Relaxed structures: TaPd6Al

In TaPd6Al, one Pd atom in 24 (next to 4 Al and 8 Pd) was replaced by Ag or In. All runs used one cell of 32 atoms, in which the atoms and the lattice relaxed.

TaPd6Al (P4/mmm), relaxed in r2SCAN+SOC:
{"group": "P4/mmm", "cell": {"a": 3.908, "c": 7.775}, "sites": [["Al", "1b", 0, 0, 0.5], ["Pd", "1c", 0.5, 0.5, 0], ["Pd", "1d", 0.5, 0.5, 0.5], ["Pd", "4i", 0, 0.5, 0.2481], ["Ta", "1a", 0, 0, 0]]}

Ag substituting for Pd (next to 4 Al and 8 Pd) in TaPd6Al (P4/mmm), 1 in 24, relaxed in r2SCAN:
{"group": "I4/mmm", "cell": {"a": 7.843, "c": 15.52}, "sites": [["Ag", "2b", 0, 0, 0.5], ["Al", "8h", 0.2419, 0.2419, 0], ["Pd", "2a", 0, 0, 0], ["Pd", "4c", 0, 0.5, 0], ["Pd", "4d", 0, 0.5, 0.25], ["Pd", "4e", 0, 0, 0.2512], ["Pd", "16n", 0, 0.2499, 0.1266], ["Pd", "16n", 0, 0.2514, 0.3745], ["Ta", "8f", 0.25, 0.25, 0.25]]}

Ag substituting for Pd (next to 4 Al and 8 Pd) in TaPd6Al (P4/mmm), 1 in 24, relaxed in PBEsol:
{"group": "I4/mmm", "cell": {"a": 7.796, "c": 15.442}, "sites": [["Ag", "2b", 0, 0, 0.5], ["Al", "8h", 0.2427, 0.2427, 0], ["Pd", "2a", 0, 0, 0], ["Pd", "4c", 0, 0.5, 0], ["Pd", "4d", 0, 0.5, 0.25], ["Pd", "4e", 0, 0, 0.2511], ["Pd", "16n", 0, 0.2499, 0.1265], ["Pd", "16n", 0, 0.2513, 0.3745], ["Ta", "8f", 0.25, 0.25, 0.25]]}

Ag substituting for Pd (next to 4 Al and 8 Pd) in TaPd6Al (P4/mmm), 1 in 24, relaxed in r2SCAN+SOC:
{"group": "I4/mmm", "cell": {"a": 7.842, "c": 15.52}, "sites": [["Ag", "2b", 0, 0, 0.5], ["Al", "8h", 0.2419, 0.2419, 0], ["Pd", "2a", 0, 0, 0], ["Pd", "4c", 0, 0.5, 0], ["Pd", "4d", 0, 0.5, 0.25], ["Pd", "4e", 0, 0, 0.2511], ["Pd", "16n", 0, 0.2499, 0.1266], ["Pd", "16n", 0, 0.2513, 0.3745], ["Ta", "8f", 0.25, 0.25, 0.25]]}

In substituting for Pd (next to 4 Al and 8 Pd) in TaPd6Al (P4/mmm), 1 in 24, relaxed in r2SCAN:
{"group": "I4/mmm", "cell": {"a": 7.878, "c": 15.498}, "sites": [["Al", "8h", 0.2333, 0.2333, 0], ["In", "2b", 0, 0, 0.5], ["Pd", "2a", 0, 0, 0], ["Pd", "4c", 0, 0.5, 0], ["Pd", "4d", 0, 0.5, 0.25], ["Pd", "4e", 0, 0, 0.2509], ["Pd", "16n", 0, 0.2506, 0.1274], ["Pd", "16n", 0, 0.2516, 0.3755], ["Ta", "8f", 0.25, 0.25, 0.25]]}

In substituting for Pd (next to 4 Al and 8 Pd) in TaPd6Al (P4/mmm), 1 in 24, relaxed in PBEsol:
{"group": "I4/mmm", "cell": {"a": 7.832, "c": 15.42}, "sites": [["Al", "8h", 0.2338, 0.2338, 0], ["In", "2b", 0, 0, 0.5], ["Pd", "2a", 0, 0, 0], ["Pd", "4c", 0, 0.5, 0], ["Pd", "4d", 0, 0.5, 0.25], ["Pd", "4e", 0, 0, 0.2509], ["Pd", "16n", 0, 0.2506, 0.1273], ["Pd", "16n", 0, 0.2517, 0.3754], ["Ta", "8f", 0.25, 0.25, 0.25]]}

In substituting for Pd (next to 4 Al and 8 Pd) in TaPd6Al (P4/mmm), 1 in 24, relaxed in r2SCAN+SOC:
{"group": "I4/mmm", "cell": {"a": 7.878, "c": 15.491}, "sites": [["Al", "8h", 0.2333, 0.2333, 0], ["In", "2b", 0, 0, 0.5], ["Pd", "2a", 0, 0, 0], ["Pd", "4c", 0, 0.5, 0], ["Pd", "4d", 0, 0.5, 0.25], ["Pd", "4e", 0, 0, 0.251], ["Pd", "16n", 0, 0.2506, 0.1274], ["Pd", "16n", 0, 0.2515, 0.3755], ["Ta", "8f", 0.25, 0.25, 0.25]]}
